Relaxed structures: Ta3Nb5N8

The amount of O in Ta3Nb5N8 was varied, by putting it in place of one N atom (site 1 of 8) in cells of 48 and 16 atoms. In each cell the atoms and the lattice relaxed.

Ta3Nb5N8 (P3m1), relaxed in PBEsol (VASP):
{"group": "P3m1", "cell": {"a": 2.931, "c": 22.905}, "sites": [["N", "1c", "2/3", "1/3", 0.125], ["N", "1c", "2/3", "1/3", 0.2499], ["N", "1c", "2/3", "1/3", 0.3748], ["N", "1c", "2/3", "1/3", 0.5004], ["N", "1c", "2/3", "1/3", 0.625], ["N", "1c", "2/3", "1/3", 0.7502], ["N", "1c", "2/3", "1/3", 0.875], ["N", "1c", "2/3", "1/3", 0.9998], ["Nb", "1a", 0, 0, 0.0621], ["Nb", "1a", 0, 0, 0.4377], ["Nb", "1a", 0, 0, 0.6879], ["Nb", "1a", 0, 0, 0.8126], ["Nb", "1a", 0, 0, 0.9373], ["Ta", "1a", 0, 0, 0.1871], ["Ta", "1a", 0, 0, 0.3126], ["Ta", "1a", 0, 0, 0.5628]]}

Ta3Nb5N8 (P3m1), relaxed in SCAN (VASP):
{"group": "P3m1", "cell": {"a": 2.951, "c": 23.119}, "sites": [["N", "1c", "2/3", "1/3", 0.0008], ["N", "1c", "2/3", "1/3", 0.1271], ["N", "1c", "2/3", "1/3", 0.2503], ["N", "1c", "2/3", "1/3", 0.3735], ["N", "1c", "2/3", "1/3", 0.5007], ["N", "1c", "2/3", "1/3", 0.6231], ["N", "1c", "2/3", "1/3", 0.7494], ["N", "1c", "2/3", "1/3", 0.8751], ["Nb", "1a", 0, 0, 0.0634], ["Nb", "1a", 0, 0, 0.4371], ["Nb", "1a", 0, 0, 0.6868], ["Nb", "1a", 0, 0, 0.8123], ["Nb", "1a", 0, 0, 0.9379], ["Ta", "1a", 0, 0, 0.1881], ["Ta", "1a", 0, 0, 0.3124], ["Ta", "1a", 0, 0, 0.562]]}

O substituting for N (site 1 of 8) in Ta3Nb5N8 (P3m1), 4.17% O, relaxed in PBEsol (VASP):
{"group": "P31m", "cell": {"a": 5.075, "c": 22.929}, "sites": [["N", "1a", 0, 0, 0.1249], ["N", "1a", 0, 0, 0.2498], ["N", "1a", 0, 0, 0.3751], ["N", "1a", 0, 0, 0.4996], ["N", "1a", 0, 0, 0.6253], ["N", "1a", 0, 0, 0.7501], ["N", "1a", 0, 0, 0.8749], ["N", "2b", "1/3", "2/3", 0.0002], ["N", "2b", "1/3", "2/3", 0.1248], ["N", "2b", "1/3", "2/3", 0.2498], ["N", "2b", "1/3", "2/3", 0.3751], ["N", "2b", "1/3", "2/3", 0.4996], ["N", "2b", "1/3", "2/3", 0.6253], ["N", "2b", "1/3", "2/3", 0.7501], ["N", "2b", "1/3", "2/3", 0.875], ["Nb", "3c", 0, 0.3331, 0.1878], ["Nb", "3c", 0, "1/3", 0.5623], ["Nb", "3c", 0, 0.3333, 0.3124], ["Nb", "3c", 0, 0.3363, 0.0634], ["Nb", "3c", 0, 0.3364, 0.9372], ["O", "1a", 0, 0, 0.0003], ["Ta", "3c", 0, 0.3331, 0.8125], ["Ta", "3c", 0, 0.3333, 0.4373], ["Ta", "3c", 0, 0.3333, 0.6872]]}

O substituting for N (site 1 of 8) in Ta3Nb5N8 (P3m1), 12.5% O, relaxed in PBEsol (VASP):
16
Lattice="-1.4632 2.5343 0 -1.4632 -2.5343 0 0 0 23.0733" pbc="T T T"
Nb 0 0 1.512
N -1.463 0.845 2.937
Ta 0 0 4.369
N -1.463 0.845 5.797
Ta 0 0 7.243
N -1.463 0.845 8.662
Nb 0 0 10.109
N -1.463 0.845 11.547
Ta 0 0 12.975
N -1.463 0.845 14.403
Nb 0 0 15.841
N -1.463 0.845 17.278
Nb 0 0 18.7
N -1.463 0.845 20.145
Nb 0 0 21.548
O -1.463 0.845 23.059

O substituting for N (site 1 of 8) in Ta3Nb5N8 (P3m1), 12.5% O, relaxed in SCAN (VASP):
16
Lattice="-1.4728 2.5509 0 -1.4728 -2.5509 0 0 0 23.3109" pbc="T T T"
O -1.473 0.85 -0.001
Nb 0 0 1.559
N -1.473 0.85 3.023
Ta 0 0 4.439
N -1.473 0.85 5.867
Ta 0 0 7.315
N -1.473 0.85 8.721
Nb 0 0 10.204
N -1.473 0.85 11.676
Ta 0 0 13.092
N -1.473 0.85 14.511
Nb 0 0 15.981
N -1.473 0.85 17.44
Nb 0 0 18.882
N -1.473 0.85 20.35
Nb 0 0 21.773
